MnFeCo2Pt2Ni2 (P4mm)

MnFeCo2Pt2Ni2 was modelled from FeCoPtNi (P4/mmm; itself made from FePt2Ni by substitution) by making a 1 + 1 superlattice of Fe and Mn (001) planes.

The DFT code relaxed the cell in PBE, with the DFT code's soft PAW datasets, plane waves to 420 eV, Gaussian smearing of 0.1 eV. A copy was also relaxed with the machine-learned potential PET-OMat-S.

Computing times, on virtual CPUs of a shared Intel Xeon (Granite Rapids) server
Method | k-points | Work | Runs | Total CPU time
PBE | 9×9×3 or 11×11×6 | 4 cells of 8 to 16 atoms, relaxed | 32 | 1.9 h
PET-OMat-S | n/a | 4 cells of 8 to 16 atoms, relaxed, some with phonons and elastic constants | 156 | 0.9 min
This crystal was computed as one of a series. A total includes any relaxation, mostly from another method's geometry, and further runs for band edges, spin states, other properties or references, whose cells and meshes can differ.

The formation energy's elemental references include antiferromagnetic fcc Mn. The density of states is a broadened average over interpolated bands, and can be 20% or more from the value at the Fermi level itself. The spins were started parallel, and another order may lie lower.

Tetragonal, P4mm (No. 99), with a = 3.770 Å, c = 7.092 Å
Mn 1a (0, 0, 0.732)
Fe 1a (0, 0, 0.275)
Co 2c (0, 1/2, 0.494)
Ni 1b (1/2, 1/2, 0.734), 1b (1/2, 1/2, 0.265)
Pt 2c (0, 1/2, 0.002)

Property | PBE | PET-OMat-S
Formation energy (eV/atom) | −0.112 | −0.126
Spin moment per atom (μB) | 1.39 | n/a
Volume per atom (Å³) | 12.60 | 12.49
Bulk modulus (GPa) | n/a | 177
Density of states within 0.4 eV of E_F (states/eV per atom) | 0.95 | n/a

It has no band gap in PBE.

At 0 K, PET-OMat-S finds no imaginary vibration in a supercell of 32 atoms.